Relaxed structures: TiSnO4

Films of TiSnO4 with (010) faces were cut to different thicknesses. Each has the bulk's composition, and bare surfaces. Indices refer to the conventional cell of the ordered crystal (Cmmm). On the tetragonal axes of the simpler crystal in which Sn and Ti aren't told apart, (010) is of the type {110}. The in-plane lattice was held at the bulk's, and all atoms relaxed.

The (010) surface of TiSnO4 (Cmmm), 6.7 Å film, relaxed in PBEsol (VASP):
12
Lattice="3.0706 0 0 0 6.6331 0 0 0 18.8027" pbc="T T F"
O 0 0 6.4
Ti 1.535 0 7.416
O 1.535 2.022 7.55
O 1.535 4.611 7.55
Sn 0 3.317 7.983
O 0 0 8.851
O 0 3.317 9.951
Sn 0 0 10.819
O 1.535 1.294 11.253
O 1.535 5.339 11.253
Ti 1.535 3.317 11.387
O 0 3.317 12.402

The (010) surface of TiSnO4 (Cmmm), 10.0 Å film, relaxed in PBEsol (VASP):
18
Lattice="3.0706 0 0 0 6.6331 0 0 0 22.1292" pbc="T T F"
O 0 0 6.566
O 1.535 2.032 7.495
O 1.535 4.601 7.495
Ti 1.535 0 7.597
Sn 0 3.317 7.822
O 0 0 9.009
O 0 3.317 9.82
Sn 0 0 11.065
O 1.535 1.398 11.065
Ti 1.535 3.317 11.065
O 1.535 5.235 11.065
O 0 3.317 12.309
O 0 0 13.12
Sn 0 3.317 14.307
Ti 1.535 0 14.532
O 1.535 2.032 14.634
O 1.535 4.601 14.634
O 0 0 15.563

The (010) surface of TiSnO4 (Cmmm), 13.3 Å film, relaxed in PBEsol (VASP):
24
Lattice="3.0706 0 0 0 6.6331 0 0 0 25.4557" pbc="T T F"
O 0 0 6.46
Ti 1.535 0 7.487
O 1.535 2.031 7.524
O 1.535 4.603 7.524
Sn 0 3.317 7.902
O 0 0 8.903
O 0 3.317 9.891
Sn 0 0 10.916
O 1.535 1.365 11.071
O 1.535 5.268 11.071
Ti 1.535 3.317 11.203
O 0 3.317 12.374
O 0 0 13.082
Ti 1.535 0 14.253
O 1.535 1.952 14.384
O 1.535 4.682 14.384
Sn 0 3.317 14.54
O 0 0 15.565
O 0 3.317 16.553
Sn 0 0 17.554
O 1.535 1.286 17.931
O 1.535 5.347 17.931
Ti 1.535 3.317 17.969
O 0 3.317 18.995
